Relaxed structures: Pd2AuBi4

Films of Pd2AuBi4 with (10-11) faces were cut to different thicknesses. Each has the bulk's composition, and bare surfaces. Indices refer to the conventional cell of the ordered crystal (R-3m). The in-plane lattice was held at the bulk's, and all atoms relaxed.

The (10-11) surface of Pd2AuBi4 (R-3m), 3.9 Å film, relaxed in r2SCAN:
7
Lattice="9.9607 0.0223 0 -1.0696 4.4681 0 0 0 16.004" pbc="T T F"
Bi 1.975 0.473 7.033
Bi 5.37 3.648 7.012
Pd 2.804 3.033 7.949
Au 0.005 2.363 8.002
Pd 7.167 1.716 8.055
Bi 4.601 1.101 8.992
Bi 7.996 4.276 8.971

The (10-11) surface of Pd2AuBi4 (R-3m), 3.9 Å film, relaxed in PBEsol:
7
Lattice="9.8264 0.0043 0 -1.0632 4.4414 0 0 0 16.004" pbc="T T F"
Bi 1.947 0.466 7.029
Bi 5.294 3.615 7.014
Pd 2.751 3.006 7.948
Au 0.001 2.348 8.002
Pd 7.078 1.694 8.056
Bi 4.534 1.085 8.99
Bi 7.881 4.234 8.975

The (10-11) surface of Pd2AuBi4 (R-3m), 7.8 Å film, relaxed in r2SCAN:
14
Lattice="9.9607 0.0223 0 -1.0696 4.4681 0 0 0 19.9226" pbc="T T F"
Bi 1.743 0.417 6.748
Bi 5.448 3.666 7.068
Pd 2.67 3.001 7.716
Au -0.065 2.346 7.93
Pd 7.102 1.7 8.287
Bi 4.329 1.036 8.75
Bi 8.097 4.3 9.106
Bi 1.879 2.812 10.817
Bi 6.717 1.608 11.172
Pd 3.945 0.944 11.635
Au 1.151 0.275 11.993
Pd 7.307 4.111 12.206
Bi 4.529 3.446 12.855
Bi 9.304 2.227 13.174

The (10-11) surface of Pd2AuBi4 (R-3m), 7.8 Å film, relaxed in PBEsol:
14
Lattice="9.8264 0.0043 0 -1.0632 4.4414 0 0 0 19.9226" pbc="T T F"
Bi 1.73 0.414 6.788
Bi 5.424 3.646 7.14
Pd 2.657 2.984 7.709
Au -0.031 2.34 8.012
Pd 7.062 1.69 8.345
Bi 4.29 1.027 8.766
Bi 8.024 4.269 9.236
Bi 1.805 2.78 10.687
Bi 6.603 1.581 11.157
Pd 3.831 0.917 11.578
Au 1.098 0.263 11.911
Pd 7.172 4.065 12.214
Bi 4.405 3.402 12.783
Bi 9.163 2.193 13.134

The (10-11) surface of Pd2AuBi4 (R-3m), 11.8 Å film, relaxed in r2SCAN:
21
Lattice="9.9607 0.0223 0 -1.0696 4.4681 0 0 0 23.8412" pbc="T T F"
Bi 1.72 0.412 6.743
Bi 5.477 3.673 7.096
Pd 2.676 3.003 7.678
Au -0.059 2.348 7.957
Pd 7.11 1.702 8.333
Bi 4.329 1.036 8.72
Bi 8.097 4.3 9.178
Bi 1.742 2.779 10.587
Bi 6.708 1.606 11.181
Pd 3.781 0.905 11.52
Au 1.08 0.259 11.921
Pd 7.271 4.103 12.321
Bi 4.344 3.402 12.66
Bi 9.31 2.229 13.254
Bi 2.955 0.707 14.663
Bi 6.723 3.971 15.121
Pd 3.941 3.306 15.508
Au 1.15 2.637 15.884
Pd 8.376 2.005 16.163
Bi 5.575 1.334 16.745
Bi 0.441 0.106 17.099

The (10-11) surface of Pd2AuBi4 (R-3m), 11.8 Å film, relaxed in PBEsol:
21
Lattice="9.8264 0.0043 0 -1.0632 4.4414 0 0 0 23.8412" pbc="T T F"
Bi 1.704 0.408 6.795
Bi 5.423 3.646 7.164
Pd 2.645 2.981 7.703
Au -0.053 2.335 8.026
Pd 7.045 1.687 8.383
Bi 4.281 1.025 8.766
Bi 8.006 4.264 9.295
Bi 1.706 2.756 10.553
Bi 6.615 1.583 11.186
Pd 3.72 0.89 11.526
Au 1.065 0.255 11.921
Pd 7.174 4.065 12.315
Bi 4.279 3.372 12.655
Bi 9.188 2.199 13.288
Bi 2.888 0.691 14.546
Bi 6.613 3.931 15.075
Pd 3.848 3.269 15.459
Au 1.12 2.616 15.815
Pd 8.249 1.975 16.138
Bi 5.471 1.31 16.677
Bi 0.427 0.102 17.046
